Relaxed structures: CdSnGe2O7

In CdSnGe2O7, one Cd atom in 4 was replaced by Cu or Ag. All runs used one cell of 44 atoms, in which the atoms and the lattice relaxed.

Cu substituting for Cd in CdSnGe2O7 (Imma), 1 in 4, spin-polarized, relaxed in HSE06 (doubtful: the cell's symmetry or starting geometry may have kept it from a lower structure):
{"group": "P2/m", "cell": {"a": 6.628, "b": 7.033, "c": 9.795, "beta": 90.14}, "sites": [["Cd", "1b", 0, 0.5, 0], ["Cd", "1e", 0.5, 0.5, 0], ["Cd", "1g", 0.5, 0, 0.5], ["Cu", "1c", 0, 0, 0.5], ["Ge", "1a", 0, 0, 0], ["Ge", "1d", 0.5, 0, 0], ["Ge", "1f", 0, 0.5, 0.5], ["Ge", "1h", 0.5, 0.5, 0.5], ["Ge", "4o", 0.2499, 0.2499, 0.2518], ["O", "2m", 0.2251, 0, 0.64], ["O", "2m", 0.2374, 0, 0.3351], ["O", "2m", 0.2494, 0, 0.931], ["O", "2n", 0.2497, 0.5, 0.8456], ["O", "2n", 0.2507, 0.5, 0.5642], ["O", "2n", 0.2531, 0.5, 0.1749], ["O", "4o", 0.0327, 0.3067, 0.3682], ["O", "4o", 0.0346, 0.1964, 0.1314], ["O", "4o", 0.4669, 0.1933, 0.1335], ["O", "4o", 0.4706, 0.3006, 0.3691], ["Sn", "4o", 0.2443, 0.2492, 0.7461]]}

Cu substituting for Cd in CdSnGe2O7 (Imma), 1 in 4, spin-polarized, relaxed in PBEsol (doubtful: the cell's symmetry or starting geometry may have kept it from a lower structure):
{"group": "P2/m", "cell": {"a": 6.68, "b": 7.054, "c": 9.813, "beta": 90.04}, "sites": [["Cd", "1b", 0, 0.5, 0], ["Cd", "1e", 0.5, 0.5, 0], ["Cd", "1g", 0.5, 0, 0.5], ["Cu", "1c", 0, 0, 0.5], ["Ge", "1a", 0, 0, 0], ["Ge", "1d", 0.5, 0, 0], ["Ge", "1f", 0, 0.5, 0.5], ["Ge", "1h", 0.5, 0.5, 0.5], ["Ge", "4o", 0.2495, 0.2508, 0.2516], ["O", "2m", 0.2249, 0, 0.6369], ["O", "2m", 0.2364, 0, 0.3372], ["O", "2m", 0.2494, 0, 0.9273], ["O", "2n", 0.2499, 0.5, 0.8484], ["O", "2n", 0.2507, 0.5, 0.5674], ["O", "2n", 0.2535, 0.5, 0.1731], ["O", "4o", 0.0334, 0.3066, 0.3684], ["O", "4o", 0.0356, 0.1975, 0.1305], ["O", "4o", 0.4654, 0.1941, 0.1327], ["O", "4o", 0.4696, 0.2996, 0.3697], ["Sn", "4o", 0.2438, 0.2491, 0.746]]}

Cu substituting for Cd in CdSnGe2O7 (Imma), 1 in 4, spin-polarized, relaxed in r2SCAN (doubtful: the cell's symmetry or starting geometry may have kept it from a lower structure):
{"group": "P2/m", "cell": {"a": 6.649, "b": 7.044, "c": 9.804, "beta": 90.09}, "sites": [["Cd", "1b", 0, 0.5, 0], ["Cd", "1e", 0.5, 0.5, 0], ["Cd", "1g", 0.5, 0, 0.5], ["Cu", "1c", 0, 0, 0.5], ["Ge", "1a", 0, 0, 0], ["Ge", "1d", 0.5, 0, 0], ["Ge", "1f", 0, 0.5, 0.5], ["Ge", "1h", 0.5, 0.5, 0.5], ["Ge", "4o", 0.2496, 0.2504, 0.2517], ["O", "2m", 0.2248, 0, 0.639], ["O", "2m", 0.2369, 0, 0.3355], ["O", "2m", 0.2494, 0, 0.93], ["O", "2n", 0.2499, 0.5, 0.8462], ["O", "2n", 0.2507, 0.5, 0.5649], ["O", "2n", 0.2533, 0.5, 0.1746], ["O", "4o", 0.0334, 0.3071, 0.3683], ["O", "4o", 0.0355, 0.1967, 0.1309], ["O", "4o", 0.4656, 0.1934, 0.133], ["O", "4o", 0.4697, 0.3004, 0.3694], ["Sn", "4o", 0.244, 0.2492, 0.746]]}

Ag substituting for Cd in CdSnGe2O7 (Imma), 1 in 4, spin-polarized, relaxed in HSE06 (doubtful: the cell's symmetry or starting geometry may have kept it from a lower structure):
{"group": "P2/m", "cell": {"a": 6.618, "b": 7.076, "c": 9.873, "beta": 90.18}, "sites": [["Ag", "1c", 0, 0, 0.5], ["Cd", "1b", 0, 0.5, 0], ["Cd", "1e", 0.5, 0.5, 0], ["Cd", "1g", 0.5, 0, 0.5], ["Ge", "1a", 0, 0, 0], ["Ge", "1d", 0.5, 0, 0], ["Ge", "1f", 0, 0.5, 0.5], ["Ge", "1h", 0.5, 0.5, 0.5], ["Ge", "4o", 0.2488, 0.2526, 0.7498], ["O", "2m", 0.2409, 0, 0.6687], ["O", "2m", 0.2464, 0, 0.3481], ["O", "2m", 0.2501, 0, 0.0646], ["O", "2n", 0.2507, 0.5, 0.4367], ["O", "2n", 0.251, 0.5, 0.1536], ["O", "2n", 0.2526, 0.5, 0.8276], ["O", "4o", 0.0309, 0.3097, 0.6346], ["O", "4o", 0.0322, 0.1963, 0.8685], ["O", "4o", 0.4668, 0.1942, 0.867], ["O", "4o", 0.4683, 0.3028, 0.6316], ["Sn", "4o", 0.2476, 0.2506, 0.2515]]}

Ag substituting for Cd in CdSnGe2O7 (Imma), 1 in 4, spin-polarized, relaxed in PBEsol (doubtful: the cell's symmetry or starting geometry may have kept it from a lower structure):
{"group": "P2/m", "cell": {"a": 6.676, "b": 7.084, "c": 9.892, "beta": 90.19}, "sites": [["Ag", "1c", 0, 0, 0.5], ["Cd", "1b", 0, 0.5, 0], ["Cd", "1e", 0.5, 0.5, 0], ["Cd", "1g", 0.5, 0, 0.5], ["Ge", "1a", 0, 0, 0], ["Ge", "1d", 0.5, 0, 0], ["Ge", "1f", 0, 0.5, 0.5], ["Ge", "1h", 0.5, 0.5, 0.5], ["Ge", "4o", 0.2488, 0.2528, 0.75], ["O", "2m", 0.2426, 0, 0.6682], ["O", "2m", 0.2472, 0, 0.3509], ["O", "2m", 0.2501, 0, 0.0681], ["O", "2n", 0.2506, 0.5, 0.433], ["O", "2n", 0.251, 0.5, 0.1506], ["O", "2n", 0.2527, 0.5, 0.829], ["O", "4o", 0.0319, 0.3086, 0.6339], ["O", "4o", 0.0331, 0.1974, 0.8693], ["O", "4o", 0.4659, 0.1954, 0.8679], ["O", "4o", 0.4671, 0.3018, 0.6309], ["Sn", "4o", 0.2475, 0.2505, 0.2514]]}

Ag substituting for Cd in CdSnGe2O7 (Imma), 1 in 4, spin-polarized, relaxed in r2SCAN (doubtful: the cell's symmetry or starting geometry may have kept it from a lower structure):
{"group": "P2/m", "cell": {"a": 6.644, "b": 7.078, "c": 9.891, "beta": 90.21}, "sites": [["Ag", "1c", 0, 0, 0.5], ["Cd", "1b", 0, 0.5, 0], ["Cd", "1e", 0.5, 0.5, 0], ["Cd", "1g", 0.5, 0, 0.5], ["Ge", "1a", 0, 0, 0], ["Ge", "1d", 0.5, 0, 0], ["Ge", "1f", 0, 0.5, 0.5], ["Ge", "1h", 0.5, 0.5, 0.5], ["Ge", "4o", 0.2488, 0.2529, 0.7501], ["O", "2m", 0.2427, 0, 0.6699], ["O", "2m", 0.2487, 0, 0.3479], ["O", "2m", 0.2501, 0, 0.065], ["O", "2n", 0.2506, 0.5, 0.4357], ["O", "2n", 0.2511, 0.5, 0.1528], ["O", "2n", 0.2524, 0.5, 0.8278], ["O", "4o", 0.032, 0.3091, 0.6341], ["O", "4o", 0.0328, 0.1967, 0.8689], ["O", "4o", 0.4659, 0.1947, 0.8676], ["O", "4o", 0.467, 0.3028, 0.6312], ["Sn", "4o", 0.2477, 0.2506, 0.2514]]}
